Relaxed structures: SrMgAuAg

Films of SrMgAuAg with (11-20) faces were cut to different thicknesses. Each has the bulk's composition, and bare surfaces. The in-plane lattice was held at the bulk's, and all atoms relaxed.

The (11-20) surface of SrMgAuAg (R3m), 7.0 Å film, relaxed in r2SCAN:
12
Lattice="7.5876 -0.0401 0 -1.7147 5.6979 0 0 0 17.6764" pbc="T T F"
Mg -0.733 2.687 6.494
Ag 0.681 5.169 6.472
Au 5.106 0.526 6.631
Sr 2.997 2.905 6.58
Ag 5.338 2.369 8.838
Au 0.617 3.246 8.838
Mg 2.013 5.647 8.838
Sr 5.869 5.611 8.838
Au 5.106 0.526 11.045
Sr 2.997 2.905 11.097
Mg -0.733 2.687 11.182
Ag 0.681 5.169 11.204

The (11-20) surface of SrMgAuAg (R3m), 7.0 Å film, relaxed in PBEsol:
12
Lattice="7.4938 0.0122 0 -1.6546 5.613 0 0 0 17.6764" pbc="T T F"
Mg -0.697 2.643 6.497
Ag 0.695 5.128 6.494
Au 5.053 0.536 6.634
Sr 2.982 2.89 6.6
Ag 5.293 2.365 8.838
Au 0.642 3.207 8.838
Mg 2.011 5.611 8.838
Sr 5.827 5.569 8.838
Au 5.053 0.536 11.043
Sr 2.982 2.89 11.077
Mg -0.697 2.643 11.179
Ag 0.695 5.128 11.182

The (11-20) surface of SrMgAuAg (R3m), 9.4 Å film, relaxed in r2SCAN:
16
Lattice="7.5876 -0.0401 0 -1.7147 5.6979 0 0 0 20.0146" pbc="T T F"
Mg -0.782 2.722 6.494
Ag 0.726 5.151 6.503
Au 5.122 0.509 6.632
Sr 2.984 2.862 6.596
Au 0.563 3.336 8.811
Sr -1.713 5.691 8.804
Ag 5.312 2.333 8.857
Mg 2.117 5.622 8.891
Mg -0.819 2.794 11.124
Au 5.214 0.467 11.203
Sr 2.938 2.822 11.211
Ag 0.661 5.202 11.157
Sr 0.048 0.033 13.418
Au 0.47 3.378 13.382
Ag 5.377 2.282 13.511
Mg 2.155 5.55 13.521

The (11-20) surface of SrMgAuAg (R3m), 9.4 Å film, relaxed in PBEsol:
16
Lattice="7.4938 0.0122 0 -1.6546 5.613 0 0 0 20.0146" pbc="T T F"
Mg -0.749 2.681 6.493
Ag 0.74 5.111 6.529
Au 5.071 0.519 6.637
Sr 2.967 2.845 6.619
Au 0.583 3.292 8.814
Sr 5.84 5.615 8.813
Ag 5.263 2.338 8.854
Mg 2.123 5.573 8.896
Mg -0.796 2.76 11.119
Au 5.157 0.492 11.2
Sr 2.921 2.802 11.201
Ag 0.688 5.138 11.16
Sr 0.047 0.032 13.396
Au 0.497 3.319 13.378
Ag 5.314 2.31 13.486
Mg 2.171 5.493 13.521

The (11-20) surface of SrMgAuAg (R3m), 11.7 Å film, relaxed in r2SCAN:
20
Lattice="7.5876 -0.0401 0 -1.7147 5.6979 0 0 0 22.3528" pbc="T T F"
Mg -0.765 2.697 6.484
Ag 0.709 5.155 6.512
Au 5.109 0.515 6.635
Sr 2.996 2.881 6.587
Au 0.571 3.316 8.804
Sr 5.866 5.634 8.809
Ag 5.334 2.337 8.87
Mg 2.099 5.629 8.896
Au 5.18 0.536 11.176
Mg -0.738 2.76 11.176
Sr 2.937 2.856 11.176
Ag 0.639 5.155 11.176
Ag 5.334 2.337 13.483
Au 0.571 3.316 13.549
Mg 2.099 5.629 13.456
Sr 5.866 5.634 13.544
Au 5.109 0.515 15.717
Sr 2.996 2.881 15.766
Ag 0.709 5.155 15.841
Mg -0.765 2.697 15.868

The (11-20) surface of SrMgAuAg (R3m), 11.7 Å film, relaxed in PBEsol:
20
Lattice="7.4938 0.0122 0 -1.6546 5.613 0 0 0 22.3528" pbc="T T F"
Mg -0.733 2.658 6.496
Ag 0.726 5.112 6.543
Au 5.058 0.524 6.647
Sr 2.979 2.864 6.618
Au 0.593 3.274 8.815
Sr 5.83 5.595 8.818
Ag 5.286 2.34 8.876
Mg 2.099 5.586 8.905
Au 5.126 0.554 11.176
Mg -0.704 2.712 11.176
Sr 2.925 2.844 11.176
Ag 0.655 5.104 11.176
Mg 2.099 5.586 13.447
Ag 5.286 2.34 13.477
Au 0.593 3.274 13.538
Sr 5.83 5.595 13.534
Au 5.058 0.524 15.706
Sr 2.979 2.864 15.734
Ag 0.726 5.112 15.81
Mg -0.733 2.658 15.857

The (11-20) surface of SrMgAuAg (R3m), 14.0 Å film, relaxed in r2SCAN:
24
Lattice="7.5876 -0.0401 0 -1.7147 5.6979 0 0 0 24.691" pbc="T T F"
Mg -0.77 2.705 6.474
Ag 0.71 5.155 6.483
Au 5.11 0.511 6.611
Sr 2.991 2.875 6.573
Au 0.562 3.316 8.804
Sr 5.875 5.636 8.79
Ag 5.339 2.325 8.859
Mg 2.101 5.616 8.872
Au 5.176 0.524 11.174
Mg -0.767 2.779 11.17
Sr 2.933 2.842 11.17
Ag 0.677 5.166 11.187
Sr -0.003 0.013 13.521
Ag 5.328 2.297 13.504
Au 0.525 3.393 13.517
Mg 2.17 5.608 13.521
Mg -0.835 2.787 15.819
Ag 0.688 5.194 15.832
Au 5.213 0.447 15.886
Sr 2.938 2.807 15.901
Sr 0.055 0.046 18.118
Au 0.459 3.38 18.08
Ag 5.361 2.286 18.208
Mg 2.167 5.534 18.217

The (11-20) surface of SrMgAuAg (R3m), 14.0 Å film, relaxed in PBEsol:
24
Lattice="7.4938 0.0122 0 -1.6546 5.613 0 0 0 24.691" pbc="T T F"
Mg -0.738 2.667 6.492
Ag 0.726 5.113 6.522
Au 5.059 0.522 6.631
Sr 2.973 2.857 6.611
Au 0.584 3.273 8.822
Sr 5.838 5.599 8.81
Ag 5.29 2.33 8.871
Mg 2.104 5.57 8.891
Au 5.124 0.544 11.179
Mg -0.738 2.736 11.176
Sr 2.919 2.825 11.173
Ag 0.695 5.111 11.196
Sr -0.001 0.012 13.518
Ag 5.27 2.311 13.495
Au 0.55 3.344 13.512
Mg 2.182 5.549 13.515
Mg 6.679 2.77 15.8
Ag 0.716 5.13 15.82
Au 5.158 0.473 15.869
Sr 2.919 2.786 15.881
Sr 0.054 0.045 18.08
Au 0.485 3.323 18.06
Ag 5.301 2.312 18.169
Mg 2.182 5.479 18.199
